Relaxed structures: SnS2

A uniaxial stress strained SnS2 along [110]. Positive strain is tensile. The atoms and the rest of the lattice relaxed, so that the only stress is the imposed one.

SnS2 (Fd-3m), relaxed in revTPSS (VASP):
{"group": "Fd-3m", "origin": 2, "cell": {"a": 10.405}, "sites": [["S", "32e", 0.0021, 0.0021, 0.7479], ["Sn", "16d", 0, 0, 0.5]]}

SnS2 (Fd-3m), -1% uniaxial strain along [110], relaxed in r2SCAN (our DFT code):
{"group": "Imma", "cell": {"a": 7.306, "b": 7.379, "c": 10.482}, "sites": [["S", "8h", 0, 0.0052, 0.2537], ["S", "8i", 0.2459, 0.25, 0.4963], ["Sn", "4b", 0, 0, 0.5], ["Sn", "4c", 0.25, 0.25, 0.25]]}

SnS2 (Fd-3m), -1% uniaxial strain along [110], relaxed in PBEsol (our DFT code):
{"group": "Imma", "cell": {"a": 7.252, "b": 7.326, "c": 10.403}, "sites": [["S", "8h", 0, 0.0024, 0.2524], ["S", "8i", 0.2487, 0.25, 0.4976], ["Sn", "4b", 0, 0, 0.5], ["Sn", "4c", 0.25, 0.25, 0.25]]}

SnS2 (Fd-3m), -1% uniaxial strain along [110], relaxed in revTPSS (VASP):
{"group": "Imma", "cell": {"a": 7.283, "b": 7.358, "c": 10.447}, "sites": [["S", "8h", 0, 0.0032, 0.2527], ["S", "8i", 0.2478, 0.25, 0.4972], ["Sn", "4b", 0, 0, 0.5], ["Sn", "4c", 0.25, 0.25, 0.25]]}

SnS2 (Fd-3m), +1% uniaxial strain along [110], relaxed in r2SCAN (our DFT code):
{"group": "Imma", "cell": {"a": 7.38, "b": 7.453, "c": 10.389}, "sites": [["S", "8h", 0, 0.008, 0.2523], ["S", "8i", 0.243, 0.25, 0.4977], ["Sn", "4b", 0, 0, 0.5], ["Sn", "4c", 0.25, 0.25, 0.25]]}

SnS2 (Fd-3m), +1% uniaxial strain along [110], relaxed in PBEsol (our DFT code):
{"group": "Imma", "cell": {"a": 7.324, "b": 7.398, "c": 10.315}, "sites": [["S", "8h", 0, 0.0054, 0.251], ["S", "8i", 0.2457, 0.25, 0.499], ["Sn", "4b", 0, 0, 0.5], ["Sn", "4c", 0.25, 0.25, 0.25]]}

SnS2 (Fd-3m), +1% uniaxial strain along [110], relaxed in revTPSS (VASP):
{"group": "Imma", "cell": {"a": 7.357, "b": 7.43, "c": 10.362}, "sites": [["S", "8h", 0, 0.0062, 0.2514], ["S", "8i", 0.2449, 0.25, 0.4986], ["Sn", "4b", 0, 0, 0.5], ["Sn", "4c", 0.25, 0.25, 0.25]]}

SnS2 (Fd-3m), +2% uniaxial strain along [110], relaxed in r2SCAN (our DFT code):
{"group": "Imma", "cell": {"a": 7.382, "b": 7.527, "c": 10.341}, "sites": [["S", "8h", 0, 0.0099, 0.2516], ["S", "8i", 0.2422, 0.25, 0.4984], ["Sn", "4b", 0, 0, 0.5], ["Sn", "4c", 0.25, 0.25, 0.25]]}

SnS2 (Fd-3m), +2% uniaxial strain along [110], relaxed in PBEsol (our DFT code):
{"group": "Imma", "cell": {"a": 7.324, "b": 7.471, "c": 10.27}, "sites": [["S", "8h", 0, 0.0074, 0.2502], ["S", "8i", 0.2448, 0.25, 0.4998], ["Sn", "4b", 0, 0, 0.5], ["Sn", "4c", 0.25, 0.25, 0.25]]}

SnS2 (Fd-3m), +2% uniaxial strain along [110], relaxed in revTPSS (VASP):
{"group": "Imma", "cell": {"a": 7.357, "b": 7.504, "c": 10.316}, "sites": [["S", "8h", 0, 0.0081, 0.2507], ["S", "8i", 0.2439, 0.25, 0.4993], ["Sn", "4b", 0, 0, 0.5], ["Sn", "4c", 0.25, 0.25, 0.25]]}

SnS2 (Fd-3m), +2% uniaxial strain along [110], other dimensions held, relaxed in r2SCAN (our DFT code):
{"group": "Imma", "cell": {"a": 7.379, "b": 7.527, "c": 10.436}, "sites": [["S", "8h", 0, 0.0098, 0.253], ["S", "8i", 0.2423, 0.25, 0.4971], ["Sn", "4b", 0, 0, 0.5], ["Sn", "4c", 0.25, 0.25, 0.25]]}

SnS2 (Fd-3m), +2% uniaxial strain along [110], other dimensions held, relaxed in PBEsol (our DFT code):
{"group": "Imma", "cell": {"a": 7.325, "b": 7.471, "c": 10.359}, "sites": [["S", "8h", 0, 0.0073, 0.2516], ["S", "8i", 0.2449, 0.25, 0.4984], ["Sn", "4b", 0, 0, 0.5], ["Sn", "4c", 0.25, 0.25, 0.25]]}

SnS2 (Fd-3m), +2% uniaxial strain along [110], other dimensions held, relaxed in revTPSS (VASP):
{"group": "Imma", "cell": {"a": 7.357, "b": 7.504, "c": 10.404}, "sites": [["S", "8h", 0, 0.0081, 0.252], ["S", "8i", 0.244, 0.25, 0.498], ["Sn", "4b", 0, 0, 0.5], ["Sn", "4c", 0.25, 0.25, 0.25]]}
